Relaxed structures: ZrPd5Zn4

In ZrPd5Zn4, one Zn atom in 16 (site 2 of 2) was replaced by Al, In or Hg. All runs used one cell of 40 atoms, in which the atoms and the lattice relaxed.

ZrPd5Zn4 (P4/mmm), relaxed in PBEsol:
{"group": "P4/mmm", "cell": {"a": 3.005, "c": 16.037}, "sites": [["Pd", "1d", 0.5, 0.5, 0.5], ["Pd", "2h", 0.5, 0.5, 0.1219], ["Pd", "2h", 0.5, 0.5, 0.3121], ["Zn", "2g", 0, 0, 0.2164], ["Zn", "2g", 0, 0, 0.4058], ["Zr", "1a", 0, 0, 0]]}

Al substituting for Zn (site 2 of 2) in ZrPd5Zn4 (P4/mmm), 1 in 16, relaxed in r2SCAN:
{"group": "I4mm", "cell": {"a": 6.065, "c": 32.107}, "sites": [["Al", "2a", 0, 0, 0.2029], ["Pd", "8c", 0.2481, 0.2481, 0.2497], ["Pd", "8c", 0.2481, 0.2481, 0.1566], ["Pd", "8c", 0.2496, 0.2496, 0.5612], ["Pd", "8c", 0.2496, 0.2496, 0.8438], ["Pd", "8c", 0.2499, 0.2499, 0.9388], ["Zn", "2a", 0, 0, 0.1078], ["Zn", "2a", 0, 0, 0.2976], ["Zn", "2a", 0, 0, 0.3916], ["Zn", "2a", 0, 0, 0.6083], ["Zn", "2a", 0, 0, 0.703], ["Zn", "2a", 0, 0, 0.7971], ["Zn", "2a", 0, 0, 0.8917], ["Zn", "4b", 0, 0.5, 0.1083], ["Zn", "4b", 0, 0.5, 0.203], ["Zn", "4b", 0, 0.5, 0.2971], ["Zn", "4b", 0, 0.5, 0.3916], ["Zr", "2a", 0, 0, 0.0001], ["Zr", "2a", 0, 0, 0.4997], ["Zr", "4b", 0, 0.5, 0.4999]]}

Al substituting for Zn (site 2 of 2) in ZrPd5Zn4 (P4/mmm), 1 in 16, relaxed in PBEsol:
{"group": "I4mm", "cell": {"a": 6.015, "c": 32.057}, "sites": [["Al", "2a", 0, 0, 0.2028], ["Pd", "8c", 0.2483, 0.2483, 0.2497], ["Pd", "8c", 0.2483, 0.2483, 0.1564], ["Pd", "8c", 0.2496, 0.2496, 0.5609], ["Pd", "8c", 0.2497, 0.2497, 0.8439], ["Pd", "8c", 0.2499, 0.2499, 0.939], ["Zn", "2a", 0, 0, 0.1075], ["Zn", "2a", 0, 0, 0.2977], ["Zn", "2a", 0, 0, 0.3918], ["Zn", "2a", 0, 0, 0.6081], ["Zn", "2a", 0, 0, 0.703], ["Zn", "2a", 0, 0, 0.7972], ["Zn", "2a", 0, 0, 0.8919], ["Zn", "4b", 0, 0.5, 0.108], ["Zn", "4b", 0, 0.5, 0.203], ["Zn", "4b", 0, 0.5, 0.2972], ["Zn", "4b", 0, 0.5, 0.3919], ["Zr", "2a", 0, 0, 0.0001], ["Zr", "2a", 0, 0, 0.4997], ["Zr", "4b", 0, 0.5, 0.4999]]}

In substituting for Zn (site 2 of 2) in ZrPd5Zn4 (P4/mmm), 1 in 16, relaxed in r2SCAN:
{"group": "I4mm", "cell": {"a": 6.082, "c": 32.318}, "sites": [["In", "2a", 0, 0, 0.2029], ["Pd", "8c", 0.2441, 0.2441, 0.6544], ["Pd", "8c", 0.2445, 0.2445, 0.7517], ["Pd", "8c", 0.249, 0.249, 0.0601], ["Pd", "8c", 0.249, 0.249, 0.3449], ["Pd", "8c", 0.2498, 0.2498, 0.939], ["Zn", "2a", 0, 0, 0.1072], ["Zn", "2a", 0, 0, 0.2981], ["Zn", "2a", 0, 0, 0.3924], ["Zn", "2a", 0, 0, 0.6055], ["Zn", "2a", 0, 0, 0.7031], ["Zn", "2a", 0, 0, 0.7997], ["Zn", "2a", 0, 0, 0.8921], ["Zn", "4b", 0, 0.5, 0.107], ["Zn", "4b", 0, 0.5, 0.203], ["Zn", "4b", 0, 0.5, 0.2984], ["Zn", "4b", 0, 0.5, 0.3922], ["Zr", "2a", 0, 0, 0.4994], ["Zr", "2a", 0, 0, 0.9994], ["Zr", "4b", 0, 0.5, 0.4995]]}

In substituting for Zn (site 2 of 2) in ZrPd5Zn4 (P4/mmm), 1 in 16, relaxed in PBEsol:
{"group": "I4mm", "cell": {"a": 6.013, "c": 32.444}, "sites": [["In", "2a", 0, 0, 0.2028], ["Pd", "8c", 0.2442, 0.2442, 0.654], ["Pd", "8c", 0.2445, 0.2445, 0.7518], ["Pd", "8c", 0.2488, 0.2488, 0.3452], ["Pd", "8c", 0.2489, 0.2489, 0.0596], ["Pd", "8c", 0.2498, 0.2498, 0.9393], ["Zn", "2a", 0, 0, 0.107], ["Zn", "2a", 0, 0, 0.2981], ["Zn", "2a", 0, 0, 0.3928], ["Zn", "2a", 0, 0, 0.6051], ["Zn", "2a", 0, 0, 0.7029], ["Zn", "2a", 0, 0, 0.7999], ["Zn", "2a", 0, 0, 0.8924], ["Zn", "4b", 0, 0.5, 0.1066], ["Zn", "4b", 0, 0.5, 0.2029], ["Zn", "4b", 0, 0.5, 0.2986], ["Zn", "4b", 0, 0.5, 0.3926], ["Zr", "2a", 0, 0, 0.4995], ["Zr", "2a", 0, 0, 0.9994], ["Zr", "4b", 0, 0.5, 0.4995]]}

Hg substituting for Zn (site 2 of 2) in ZrPd5Zn4 (P4/mmm), 1 in 16, relaxed in r2SCAN:
{"group": "I4mm", "cell": {"a": 6.084, "c": 32.319}, "sites": [["Hg", "2a", 0, 0, 0.2029], ["Pd", "8c", 0.2419, 0.2419, 0.6538], ["Pd", "8c", 0.2423, 0.2423, 0.7522], ["Pd", "8c", 0.2485, 0.2485, 0.06], ["Pd", "8c", 0.2485, 0.2485, 0.345], ["Pd", "8c", 0.2498, 0.2498, 0.9389], ["Zn", "2a", 0, 0, 0.1078], ["Zn", "2a", 0, 0, 0.2976], ["Zn", "2a", 0, 0, 0.3925], ["Zn", "2a", 0, 0, 0.6053], ["Zn", "2a", 0, 0, 0.7031], ["Zn", "2a", 0, 0, 0.8], ["Zn", "2a", 0, 0, 0.8919], ["Zn", "4b", 0, 0.5, 0.107], ["Zn", "4b", 0, 0.5, 0.203], ["Zn", "4b", 0, 0.5, 0.2984], ["Zn", "4b", 0, 0.5, 0.3922], ["Zr", "2a", 0, 0, 0.4996], ["Zr", "2a", 0, 0, 0.9992], ["Zr", "4b", 0, 0.5, 0.4995]]}

Hg substituting for Zn (site 2 of 2) in ZrPd5Zn4 (P4/mmm), 1 in 16, relaxed in PBEsol:
{"group": "I4mm", "cell": {"a": 6.015, "c": 32.435}, "sites": [["Hg", "2a", 0, 0, 0.2028], ["Pd", "8c", 0.2423, 0.2423, 0.6535], ["Pd", "8c", 0.2426, 0.2426, 0.7523], ["Pd", "8c", 0.2484, 0.2484, 0.0595], ["Pd", "8c", 0.2484, 0.2484, 0.3453], ["Pd", "8c", 0.2498, 0.2498, 0.9393], ["Zn", "2a", 0, 0, 0.1075], ["Zn", "2a", 0, 0, 0.2977], ["Zn", "2a", 0, 0, 0.3929], ["Zn", "2a", 0, 0, 0.6049], ["Zn", "2a", 0, 0, 0.7029], ["Zn", "2a", 0, 0, 0.8002], ["Zn", "2a", 0, 0, 0.8923], ["Zn", "4b", 0, 0.5, 0.1065], ["Zn", "4b", 0, 0.5, 0.2028], ["Zn", "4b", 0, 0.5, 0.2986], ["Zn", "4b", 0, 0.5, 0.3926], ["Zr", "2a", 0, 0, 0.4996], ["Zr", "2a", 0, 0, 0.9991], ["Zr", "4b", 0, 0.5, 0.4995]]}
